Computed properties of Rb3K3Cd6As4P2 (C2/m)

This crystal was built from RbKCd2P2 (P-3m1) by replacing 66.7% of the P by As in an ordered pattern.

Method
VASP relaxed the cell in HSE06, with PBE PAW potentials (P, K_sv, As, Rb_sv, Cd), a 450 eV cutoff, Gaussian smearing of 0.02 eV, 25% exact exchange screened at 0.2 1/Å, and energies, forces and stresses corrected to twice the k-points along each axis by r2SCAN's change. A copy was also relaxed with r2SCAN (VASP).

Computing times, on virtual CPUs of a shared Intel Xeon server
Method | k-points | One run
HSE06 (VASP) | 2×2×2 | 5.8 min on 16 CPUs
r2SCAN (VASP) | 3×3×2 | 5.9 min on 2 CPUs
LAK (VASP) | 3×3×2 | 8.6 min on 2 CPUs
HLE17 (VASP) | 3×3×2 | 9.3 min on 2 CPUs
CAM-B3LYP (VASP) | 2×2×1 | 7.8 min on 2 CPUs
One run is the wall time to compute the 18-atom cell from scratch, at fixed geometry with those k-points, plus any analysis of its bands, orbitals and charges, which differs between methods. Semilocal runs correct the energies, forces and stresses of HSE06 (VASP) for a coarse k-mesh, and a single run's time leaves them out.

The formation energy's elemental references include orthorhombic P. The HSE06 k-mesh is coarse, which can put its gap about 0.05 eV off.

Structure
The crystal is monoclinic (C2/m). Its primitive cell in extended XYZ format, in Å:
18
Lattice="6.7587 3.9009 0 6.7597 -3.9027 0 0.0001 0 -10.5101" pbc="T T T"
As 6.759 -1.302 -2.706
As 11.266 -1.302 -2.706
As 2.253 1.3 -7.804
As 6.759 1.3 -7.804
P 2.254 -1.301 -2.715
P 4.506 -2.602 -7.795
K 0 0 -5.255
K 4.512 0.009 -5.255
K 9.007 -0.011 -5.255
Rb 0 0 0
Rb 4.508 0.002 0
Rb 9.011 -0.004 0
Cd 6.707 -1.332 -7.778
Cd 11.265 -1.241 -7.778
Cd 2.307 -1.332 -7.777
Cd 2.253 1.239 -2.732
Cd 6.812 1.33 -2.732
Cd 4.453 -2.571 -2.733

Properties
Band gap (eV): HSE06 gives 0.63, r2SCAN gives 0.35
Formation energy (eV/atom): HSE06 gives −0.444, r2SCAN gives −0.506
Volume per atom (Å³): HSE06 gives 30.80, r2SCAN gives 30.29

In HSE06 the valence edge is mainly As p and P p; the conduction edge is mainly Cd s and As s. CAM-B3LYP typically makes a semiconductor's gap 2.5 eV too wide. The hybrid CAM-B3LYP in the program VASP disagrees on the band gap, giving 2.96 eV. Local-orbital PBEsol in the program SIESTA disagrees on the band gap, giving 0.00 eV.

Stability
At 0 K, the machine-learned potential PET-OMat-S finds no imaginary vibration in a supercell of 72 atoms.